Relaxed structures: Nb2Rh3Zn

One point defect at a time was put into Nb2Rh3Zn: Zn vacancy; Nb vacancy. The perfect cell has 24 atoms. Its lattice was held, and the atoms relaxed.

Nb2Rh3Zn (P4/mmm), relaxed in PBEsol:
{"group": "P4/mmm", "cell": {"a": 2.879, "c": 10.605}, "sites": [["Nb", "2g", 0, 0, 0.1781], ["Rh", "1c", 0.5, 0.5, 0], ["Rh", "2h", 0.5, 0.5, 0.3479], ["Zn", "1b", 0, 0, 0.5]]}

A neutral Zn vacancy in Nb2Rh3Zn (P4/mmm), 24-atom cell, relaxed in r2SCAN:
{"group": "I4/mmm", "cell": {"a": 5.805, "c": 21.232}, "sites": [["Nb", "4e", 0, 0, 0.1609], ["Nb", "4e", 0, 0, 0.3449], ["Nb", "8g", 0, 0.5, 0.1603], ["Rh", "8f", 0.25, 0.25, 0.25], ["Rh", "16m", 0.2444, 0.2444, 0.0742], ["Zn", "2b", 0, 0, 0.5], ["Zn", "4c", 0, 0.5, 0]]}

A neutral Zn vacancy in Nb2Rh3Zn (P4/mmm), 24-atom cell, relaxed in PBEsol:
{"group": "I4/mmm", "cell": {"a": 5.758, "c": 21.21}, "sites": [["Nb", "4e", 0, 0, 0.161], ["Nb", "4e", 0, 0, 0.3446], ["Nb", "8g", 0, 0.5, 0.1606], ["Rh", "8f", 0.25, 0.25, 0.25], ["Rh", "16m", 0.2442, 0.2442, 0.0745], ["Zn", "2b", 0, 0, 0.5], ["Zn", "4c", 0, 0.5, 0]]}

A neutral Nb vacancy in Nb2Rh3Zn (P4/mmm), 24-atom cell, relaxed in r2SCAN:
{"group": "I4mm", "cell": {"a": 5.805, "c": 21.232}, "sites": [["Nb", "2a", 0, 0, 0.4228], ["Nb", "2a", 0, 0, 0.5876], ["Nb", "2a", 0, 0, 0.9083], ["Nb", "4b", 0, 0.5, 0.0901], ["Nb", "4b", 0, 0.5, 0.412], ["Rh", "8c", 0.2399, 0.2399, 0.0059], ["Rh", "8c", 0.2429, 0.2429, 0.1672], ["Rh", "8c", 0.2476, 0.2476, 0.3266], ["Zn", "2a", 0, 0, 0.2482], ["Zn", "2a", 0, 0, 0.7448], ["Zn", "4b", 0, 0.5, 0.2481]]}

A neutral Nb vacancy in Nb2Rh3Zn (P4/mmm), 24-atom cell, relaxed in PBEsol:
{"group": "I4mm", "cell": {"a": 5.758, "c": 21.21}, "sites": [["Nb", "2a", 0, 0, 0.4228], ["Nb", "2a", 0, 0, 0.5873], ["Nb", "2a", 0, 0, 0.9086], ["Nb", "4b", 0, 0.5, 0.0897], ["Nb", "4b", 0, 0.5, 0.4123], ["Rh", "8c", 0.2397, 0.2397, 0.0053], ["Rh", "8c", 0.2427, 0.2427, 0.1672], ["Rh", "8c", 0.2475, 0.2475, 0.3271], ["Zn", "2a", 0, 0, 0.2484], ["Zn", "2a", 0, 0, 0.745], ["Zn", "4b", 0, 0.5, 0.2481]]}
